Relaxed structures: ScAl2BN4

In ScAl2BN4, every Sc atom was replaced by As, Y or In. Each began in the structure of ScAl2BN4, and the atoms and the lattice relaxed within its symmetry.

YAl2BN4 (Pm), held on the lattice of ScAl2BN4, relaxed in PBE (VASP):
{"group": "Pm", "cell": {"a": 4.922, "b": 3.13, "c": 5.377, "beta": 94.13}, "sites": [["Al", "1a", 0.5107, 0, 0.6396], ["Al", "1a", 0.9708, 0, 0.3434], ["B", "1b", 0.5099, 0.5, 0.1356], ["N", "1a", 0.3505, 0, 0.2714], ["N", "1a", 0.8863, 0, 0.6548], ["N", "1b", 0.4593, 0.5, 0.8401], ["N", "1b", 0.7964, 0.5, 0.227], ["Y", "1b", 0.016, 0.5, 0.8881]]}
